Relaxed structures: Ir

In pure Ir, a fraction x of the Ir atoms was replaced by Ag. Every composition used one cell of 4 atoms, and the atoms and the lattice relaxed.

AgIr3 (Pm-3m), relaxed in LDA (GPAW):
{"group": "Pm-3m", "cell": {"a": 3.849}, "sites": [["Ag", "1a", 0, 0, 0], ["Ir", "3c", 0, 0.5, 0.5]]}
